Relaxed structures: In2TeS

Biaxial strain was applied to In2TeS in the (001) plane. Positive strain is tensile. Indices refer to the conventional cell of the ordered crystal (Ima2). On the tetragonal axes of the simpler crystal in which S and Te aren't told apart, (001) is of the type {100}. The atoms and the rest of the lattice relaxed, so that the only stress is the imposed one.

In2TeS (Ima2), -2.4% biaxial strain in the (001) plane, relaxed in PBEsol (VASP):
{"group": "Ima2", "cell": {"a": 6.579, "b": 7.933, "c": 8.272}, "sites": [["In", "4a", 0, 0, 0.2415], ["In", "4a", 0, 0, 0.7374], ["S", "4b", 0.25, 0.1689, 0.5808], ["Te", "4b", 0.25, 0.6951, 0.4403]]}

In2TeS (Ima2), -1.2% biaxial strain in the (001) plane, relaxed in PBEsol (VASP):
{"group": "Ima2", "cell": {"a": 6.66, "b": 8.03, "c": 8.173}, "sites": [["In", "4a", 0, 0, 0.2449], ["In", "4a", 0, 0, 0.7362], ["S", "4b", 0.25, 0.1664, 0.5793], ["Te", "4b", 0.25, 0.693, 0.4396]]}

In2TeS (Ima2), +1.2% biaxial strain in the (001) plane, relaxed in PBEsol (VASP):
{"group": "Ima2", "cell": {"a": 6.822, "b": 8.225, "c": 8.027}, "sites": [["In", "4a", 0, 0, 0.251], ["In", "4a", 0, 0, 0.7348], ["S", "4b", 0.25, 0.16, 0.5765], ["Te", "4b", 0.25, 0.6887, 0.4378]]}

In2TeS (Ima2), +2.4% biaxial strain in the (001) plane, relaxed in PBEsol (VASP):
{"group": "Ima2", "cell": {"a": 6.903, "b": 8.323, "c": 7.966}, "sites": [["In", "4a", 0, 0, 0.2343], ["In", "4a", 0, 0, 0.7537], ["S", "4b", 0.25, 0.6566, 0.5752], ["Te", "4b", 0.25, 0.1866, 0.4368]]}

In2TeS (Ima2), +2.4% biaxial strain in the (001) plane, other dimensions held, relaxed in PBEsol (VASP):
{"group": "Ima2", "cell": {"a": 6.903, "b": 8.323, "c": 8.093}, "sites": [["In", "4a", 0, 0, 0.2349], ["In", "4a", 0, 0, 0.7521], ["S", "4b", 0.25, 0.6558, 0.5777], ["Te", "4b", 0.25, 0.1863, 0.4352]]}
